Trigonal Pb6C5Ge from first principles

Pb6C5Ge was modelled from Si6C5Ge (P3m1; itself made from SiC by substitution) by replacing Si by Pb.

We optimised the atoms and lattice with plane-wave LDA in GPAW, keeping the symmetry. For comparison we relaxed it with the machine-learned potential SevenNet-0.

Computing times, on virtual CPUs of a shared server
Method | k-points | One run
LDA (GPAW) | 10×10×2 | 2.9 min on 8 CPUs
r2SCAN (VASP) | 10×10×2 | not given
SevenNet-0 | n/a | under 1 s on 1 CPU
One run is the wall time to compute the 12-atom cell from scratch, at fixed geometry with those k-points, plus any analysis of its bands, orbitals and charges, which differs between methods.

A machine-learned potential finds that this structure, once disturbed, distorts and gains at least 44 meV per atom. The density of states is a broadened average over interpolated bands, and can be 20% or more from the value at the Fermi level itself. The formation energy's elemental references include diamond-cubic C.

data_Pb6C5Ge
_symmetry_space_group_name_H-M 'P3m1'
_symmetry_Int_Tables_number 156
_cell_length_a 3.759
_cell_length_b 3.759
_cell_length_c 19.19
_cell_angle_alpha 90
_cell_angle_beta 90
_cell_angle_gamma 120
loop_
_atom_site_label
_atom_site_fract_x
_atom_site_fract_y
_atom_site_fract_z
C1 0 0 0.0109
C2 0.3333 0.6667 0.1668
C3 0.6667 0.3333 0.3228
C4 0 0 0.4798
C5 0.6667 0.3333 0.8544
Pb1 0 0 0.1293
Pb2 0.3333 0.6667 0.2847
Pb3 0.6667 0.3333 0.4404
Pb4 0 0 0.5964
Pb5 0.3333 0.6667 0.8172
Pb6 0.6667 0.3333 0.9738
Ge1 0.3333 0.6667 0.6735

At 0 K, SevenNet-0 finds almost no stiffness against one strain. In LDA it is unstable against its elements.

Method | Formation energy (eV/atom) | Volume per atom (Å³) | Density of states within 0.4 eV of E_F (states/eV per atom)
LDA | 1.328 | 19.57 | 0.18
SevenNet-0 | 1.353 | 21.01 | n/a

It has no band gap in LDA.